Relaxed structures: Ag2S3

In Ag2S3, every S atom was replaced by Se or Te. Each began in the structure of Ag2S3, and the atoms and the lattice relaxed within its symmetry.

Ag2S3 (Fdd2), relaxed in PBEsol (VASP):
{"group": "Fdd2", "cell": {"a": 12.061, "b": 16.358, "c": 4.518}, "sites": [["Ag", "16b", 0.0454, 0.2077, 0.9819], ["S", "8a", 0, 0, 0.2985], ["S", "16b", 0.1091, 0.0617, 0.0188]]}

Ag2S3 (Fdd2), relaxed in MS1 (VASP) (doubtful: it relaxed to a cell whose proportions differ from the given one's by over 8%):
{"group": "Fdd2", "cell": {"a": 12.29, "b": 16.278, "c": 5.029}, "sites": [["Ag", "16b", 0.0312, 0.2115, 0.008], ["S", "8a", 0, 0, 0.2593], ["S", "16b", 0.1101, 0.0594, 0.0123]]}

Ag2S3 (Fdd2), relaxed in LDA (SIESTA) (doubtful: it relaxed to a cell whose proportions differ from the given one's by over 8%):
{"group": "Fdd2", "cell": {"a": 11.565, "b": 16.906, "c": 4.116}, "sites": [["Ag", "16b", 0.0625, 0.2102, 0.9458], ["S", "8a", 0, 0, 0.3409], ["S", "16b", 0.1096, 0.0678, 0.0336]]}

Ag2Se3 (Fdd2), relaxed in r2SCAN (VASP):
{"group": "Fdd2", "cell": {"a": 12.873, "b": 17.772, "c": 4.525}, "sites": [["Ag", "16b", 0.0496, 0.2877, 0.5354], ["Se", "8a", 0, 0, 0.662], ["Se", "16b", 0.1135, 0.4316, 0.4837]]}
